Computed properties of HfZrPt2S8 (C2/m)

This crystal was derived from HfPtS4 (P-3m1; itself made from HfS2 by substitution) by replacing 50% of the Hf by Zr in an ordered pattern.

Method
Structure relaxed by r2SCAN+D3(BJ) in our DFT code. Relaxed separately: the hybrid HSE06+D3(BJ) (our DFT code) and rVV10 (our DFT code).

Computing times, on virtual CPUs of a shared AMD EPYC server
Method | k-points | One run
r2SCAN+D3(BJ) (our DFT code) | 6×6×6 | 2.1 min on 1 CPU
r2SCAN+D3(BJ) (VASP) | 6×6×6 | not given
rVV10 (our DFT code) | 6×6×6 | 1.7 min on 1 CPU
r2SCAN (VASP) | 6×6×6 | not given
RS-DDH (our DFT code) | 4×4×4 | 84 s on 2 CPUs
HSE06+D3(BJ) (our DFT code) | 4×4×4 | 1.7 min on 2 CPUs
One run is the wall time to compute the 12-atom cell from scratch, at fixed geometry with those k-points, plus any analysis of its bands, orbitals and charges, which differs between methods. One run of RS-DDH (our DFT code) leaves out the run for its permittivity. Semilocal runs correct the energies, forces and stresses of HSE06+D3(BJ) (our DFT code) for a coarse k-mesh, and a single run's time leaves them out.

Spin-orbit coupling is left out of the properties listed below, though the crystal holds Pt. The formation energy's elemental references include the S8 molecule. HSE06+D3(BJ) (our DFT code): In tests on layered crystals, this functional made a layer's own lattice about 1% too small, and put the layers about 3% too close. The HSE06+D3(BJ) k-mesh is coarse, which can put its gap about 0.05 eV off.

Structure
The crystal is monoclinic, C2/m (No. 12), with a = 22.989 Å, b = 3.590 Å, c = 6.216 Å, β = 105.7°. Its sites are S 4i (0.3044, 0, 0.638), 4i (0.8044, 0, 0.138), 4i (0.0661, 0, 0.402), 4i (0.4336, 0, 0.103); Zr 2a (0, 0, 0); Hf 2d (0, 1/2, 1/2); Pt 4i (1/4, 0, 0.250).

Properties
Property | Method and value
Band gap (eV) | r2SCAN+D3(BJ) gives 0.80, HSE06+D3(BJ) gives 0.86, rVV10 gives 0.50
Formation energy (eV/atom) | r2SCAN+D3(BJ) gives −1.196, HSE06+D3(BJ) gives −1.197, rVV10 gives −1.079
Volume per atom (Å³) | r2SCAN+D3(BJ) gives 20.58, HSE06+D3(BJ) gives 19.34, rVV10 gives 21.12
Bulk modulus (GPa) | HSE06+D3(BJ) gives 55, rVV10 gives 45
Harmonic-mean hole mass (m_e) | HSE06+D3(BJ) gives 0.73

In r2SCAN+D3(BJ) the gap is indirect; the valence edge is mainly S p; the conduction edge is mainly Zr d and Hf d. BEEF-vdW in the program VASP disagrees on the volume per atom, giving 22.90 Å³.

Stability
At 0 K, r2SCAN+D3(BJ) finds no imaginary vibration at the zone centre.